Relaxed structures: Ca4HgO5

In Ca4HgO5, every Ca atom was replaced by Mg or Zn. Each began in the structure of Ca4HgO5, and the atoms and the lattice relaxed within its symmetry.

Ca4HgO5 (I4/m), relaxed in AM05 (VASP):
{"group": "I4/m", "cell": {"a": 7.6, "c": 4.786}, "sites": [["Ca", "8h", 0.1038, 0.7004, 0.5], ["Hg", "2a", 0, 0, 0], ["O", "2b", 0, 0, 0.5], ["O", "8h", 0.1054, 0.6887, 0]]}

Ca4HgO5 (I4/m), relaxed in LAK (VASP):
{"group": "I4/m", "cell": {"a": 7.701, "c": 4.842}, "sites": [["Ca", "8h", 0.1036, 0.6999, 0.5], ["Hg", "2a", 0, 0, 0], ["O", "2b", 0, 0, 0.5], ["O", "8h", 0.1056, 0.6884, 0]]}

Ca4HgO5 (I4/m), relaxed in mBEEF (VASP):
{"group": "I4/m", "cell": {"a": 7.7, "c": 4.846}, "sites": [["Ca", "8h", 0.104, 0.7006, 0.5], ["Hg", "2a", 0, 0, 0], ["O", "2b", 0, 0, 0.5], ["O", "8h", 0.1045, 0.6898, 0]]}

Ca4HgO5 (I4/m), relaxed in TPSSh (VASP):
{"group": "I4/m", "cell": {"a": 7.629, "c": 4.807}, "sites": [["Ca", "8h", 0.1037, 0.7005, 0.5], ["Hg", "2a", 0, 0, 0], ["O", "2b", 0, 0, 0.5], ["O", "8h", 0.1048, 0.6897, 0]]}

Ca4HgO5 (I4/m), relaxed in LDA (SIESTA):
{"group": "I4/m", "cell": {"a": 7.469, "c": 4.715}, "sites": [["Ca", "8h", 0.1037, 0.7005, 0.5], ["Hg", "2a", 0, 0, 0], ["O", "2b", 0, 0, 0.5], ["O", "8h", 0.105, 0.6892, 0]]}

Mg4HgO5 (I4/m), relaxed in AM05 (VASP):
{"group": "I4/m", "cell": {"a": 6.983, "c": 4.327}, "sites": [["Hg", "2a", 0, 0, 0], ["Mg", "8h", 0.1084, 0.6937, 0.5], ["O", "2b", 0, 0, 0.5], ["O", "8h", 0.119, 0.6747, 0]]}

Mg4HgO5 (I4/m), relaxed in LAK (VASP):
{"group": "I4/m", "cell": {"a": 7.027, "c": 4.33}, "sites": [["Hg", "2a", 0, 0, 0], ["Mg", "8h", 0.1081, 0.6924, 0.5], ["O", "2b", 0, 0, 0.5], ["O", "8h", 0.1213, 0.6727, 0]]}

Mg4HgO5 (I4/m), relaxed in mBEEF (VASP):
{"group": "I4/m", "cell": {"a": 6.978, "c": 4.301}, "sites": [["Hg", "2a", 0, 0, 0], ["Mg", "8h", 0.1085, 0.693, 0.5], ["O", "2b", 0, 0, 0.5], ["O", "8h", 0.1202, 0.6736, 0]]}

Mg4HgO5 (I4/m), relaxed in HSE06 (our DFT code):
{"group": "I4/m", "cell": {"a": 6.97, "c": 4.3}, "sites": [["Hg", "2a", 0, 0, 0], ["Mg", "8h", 0.1074, 0.6934, 0.5], ["O", "2b", 0, 0, 0.5], ["O", "8h", 0.1189, 0.6755, 0]]}

Mg4HgO5 (I4/m), relaxed in TPSSh (VASP):
{"group": "I4/m", "cell": {"a": 6.98, "c": 4.341}, "sites": [["Hg", "2a", 0, 0, 0], ["Mg", "8h", 0.108, 0.6937, 0.5], ["O", "2b", 0, 0, 0.5], ["O", "8h", 0.1192, 0.6746, 0]]}

Mg4HgO5 (I4/m), relaxed in LDA (SIESTA):
{"group": "I4/m", "cell": {"a": 6.888, "c": 4.32}, "sites": [["Hg", "2a", 0, 0, 0], ["Mg", "8h", 0.1077, 0.695, 0.5], ["O", "2b", 0, 0, 0.5], ["O", "8h", 0.117, 0.6762, 0]]}

Zn4HgO5 (I4/m), unstable to distortion according to a learned potential, relaxed in AM05 (VASP):
{"group": "I4/m", "cell": {"a": 7.04, "c": 4.34}, "sites": [["Hg", "2a", 0, 0, 0], ["O", "2b", 0, 0, 0.5], ["O", "8h", 0.1249, 0.6725, 0], ["Zn", "8h", 0.1085, 0.6942, 0.5]]}

Zn4HgO5 (I4/m), unstable to distortion according to a learned potential, relaxed in LAK (VASP):
{"group": "I4/m", "cell": {"a": 7.178, "c": 4.36}, "sites": [["Hg", "2a", 0, 0, 0], ["O", "2b", 0, 0, 0.5], ["O", "8h", 0.1277, 0.6716, 0], ["Zn", "8h", 0.1073, 0.6942, 0.5]]}

Zn4HgO5 (I4/m), unstable to distortion according to a learned potential, relaxed in mBEEF (VASP):
{"group": "I4/m", "cell": {"a": 7.107, "c": 4.332}, "sites": [["Hg", "2a", 0, 0, 0], ["O", "2b", 0, 0, 0.5], ["O", "8h", 0.1245, 0.673, 0], ["Zn", "8h", 0.1081, 0.6913, 0.5]]}
